Relaxed structures: Ru2CuAl2

Superlattices of Ru2CuAl2 and Co2CuAl2 were built with (100) interfaces. Each has n planes of Ru and then n of Co, and n was varied. Each stands free: its atoms and lattice relaxed, so the two kinds of layer share one in-plane lattice. The two pure crystals are given unstrained, in the same structure.

Ru2CuAl2 (I4mm), unstable to distortion according to a learned potential, relaxed in PBEsol:
{"group": "I4mm", "cell": {"a": 2.956, "c": 14.837}, "sites": [["Al", "2a", 0, 0, 0.0014], ["Al", "2a", 0, 0, 0.2002], ["Cu", "2a", 0, 0, 0.7957], ["Ru", "2a", 0, 0, 0.4002], ["Ru", "2a", 0, 0, 0.6025]]}

CoRuCuAl2 (P4mm), 1 + 1 superlattice, relaxed in PBEsol:
{"group": "P4mm", "cell": {"a": 2.896, "c": 14.559}, "sites": [["Al", "1a", 0, 0, 0.0025], ["Al", "1a", 0, 0, 0.2102], ["Al", "1b", 0.5, 0.5, 0.4961], ["Al", "1b", 0.5, 0.5, 0.6894], ["Co", "1a", 0, 0, 0.4062], ["Co", "1a", 0, 0, 0.5953], ["Cu", "1a", 0, 0, 0.7876], ["Cu", "1b", 0.5, 0.5, 0.3086], ["Ru", "1b", 0.5, 0.5, 0.108], ["Ru", "1b", 0.5, 0.5, 0.8962]]}

CoRuCuAl2 (Pmn21), 2 + 2 superlattice, spin-polarized, relaxed in PBEsol:
{"group": "Pmn2_1", "cell": {"a": 2.894, "b": 5.796, "c": 14.586}, "sites": [["Al", "2a", 0, 0.3656, 0.9998], ["Al", "2a", 0, 0.37, 0.2031], ["Al", "2a", 0, 0.8828, 0.1942], ["Al", "2a", 0, 0.8835, 0], ["Co", "2a", 0, 0.8722, 0.6011], ["Co", "2a", 0, 0.8743, 0.4051], ["Cu", "2a", 0, 0.3524, 0.7975], ["Cu", "2a", 0, 0.8972, 0.8], ["Ru", "2a", 0, 0.3766, 0.3977], ["Ru", "2a", 0, 0.3782, 0.6015]]}

Co2CuAl2 (I4mm), relaxed in PBEsol:
{"group": "I4mm", "cell": {"a": 2.819, "c": 14.346}, "sites": [["Al", "2a", 0, 0, 0.1976], ["Al", "2a", 0, 0, 0.9977], ["Co", "2a", 0, 0, 0.4032], ["Co", "2a", 0, 0, 0.5998], ["Cu", "2a", 0, 0, 0.8016]]}
